Relaxed structures: NbWSe4

One point defect at a time was put into NbWSe4: Se vacancy (next to 3 W); Nb vacancy. The perfect cell has 24 atoms. Its lattice was held, and the atoms relaxed.

A neutral Nb vacancy in NbWSe4 (P-6m2), 24-atom cell, relaxed in rVV10:
{"group": "P-6m2", "cell": {"a": 6.855, "c": 13.05}, "sites": [["Nb", "3k", 0.1733, 0.3466, 0.5], ["Se", "2g", 0, 0, 0.3724], ["Se", "2i", "2/3", "1/3", 0.1277], ["Se", "6n", 0.0042, 0.5021, 0.3678], ["Se", "6n", 0.1665, 0.3329, 0.1278], ["W", "1a", 0, 0, 0], ["W", "3j", 0.0002, 0.5001, 0]]}
